Relaxed structures: Cu2Al3

The amount of Au in Cu2Al3 was varied, by putting it in place of one Cu atom in cells of 35, 20 and 10 atoms. In each cell the atoms and the lattice relaxed.

Cu2Al3 (R-3m), relaxed in LAK (VASP):
{"group": "R-3m", "cell": {"a": 2.802, "c": 31.292}, "sites": [["Al", "3b", 0, 0, 0.5], ["Al", "6c", 0, 0, 0.2971], ["Cu", "6c", 0, 0, 0.1011]]}

Au substituting for Cu in Cu2Al3 (R-3m), 7.14% Au, relaxed in PBE (VASP):
{"group": "R3", "cell": {"a": 7.549, "c": 31.039}, "sites": [["Al", "3a", 0, 0, 0.0107], ["Al", "3a", 0, 0, 0.2148], ["Al", "3a", 0, 0, 0.4171], ["Al", "9b", 0.0457, 0.2372, 0.0841], ["Al", "9b", 0.0477, 0.2373, 0.6774], ["Al", "9b", 0.0497, 0.2445, 0.8821], ["Al", "9b", 0.1372, 0.7164, 0.4167], ["Al", "9b", 0.1423, 0.7125, 0.2147], ["Al", "9b", 0.1443, 0.7168, 0.0103], ["Au", "3a", 0, 0, 0.8153], ["Cu", "3a", 0, 0, 0.6132], ["Cu", "9b", 0.0402, 0.2296, 0.4822], ["Cu", "9b", 0.0515, 0.2388, 0.2801], ["Cu", "9b", 0.1437, 0.7068, 0.8156], ["Cu", "9b", 0.1452, 0.7155, 0.613]]}

Au substituting for Cu in Cu2Al3 (R-3m), 12.5% Au, relaxed in PBE (VASP):
{"group": "R3m", "cell": {"a": 5.724, "c": 31.122}, "sites": [["Al", "3a", 0, 0, 0.2952], ["Al", "3a", 0, 0, 0.5003], ["Al", "3a", 0, 0, 0.703], ["Al", "9b", 0.0009, 0.5004, 0.2965], ["Al", "9b", 0.0059, 0.5029, 0.5016], ["Al", "9b", 0.1706, 0.3413, 0.0353], ["Au", "3a", 0, 0, 0.1009], ["Cu", "3a", 0, 0, 0.9], ["Cu", "9b", 0.1668, 0.3337, 0.4347], ["Cu", "9b", 0.1677, 0.3354, 0.2321]]}

Au substituting for Cu in Cu2Al3 (R-3m), 25% Au, relaxed in PBE (VASP) (doubtful):
10
Lattice="-1.4538 2.5181 0 1.4538 2.5181 0 0 -1.6787 -20.6741" pbc="T T T"
Al 0 1.679 -19.602
Cu 0 3.357 -17.638
Al 0 0 -15.68
Au 0 1.679 -13.482
Al 0 3.357 -11.313
Al 0 0 -9.084
Cu 0 1.679 -7.13
Al 0 3.357 -5.132
Cu 0 0 -3.135
Al 0 1.679 -1.175

Au substituting for Cu in Cu2Al3 (R-3m), 25% Au, relaxed in LAK (VASP):
10
Lattice="-1.4397 2.4936 0 1.4397 2.4936 0 0 -1.6624 -20.8758" pbc="T T T"
Al 0 1.662 -19.815
Cu 0 3.325 -17.823
Al 0 0 -15.838
Au 0 1.662 -13.615
Al 0 3.325 -11.415
Al 0 0 -9.199
Cu 0 1.662 -7.196
Al 0 3.325 -5.174
Cu 0 0 -3.143
Al 0 1.662 -1.161
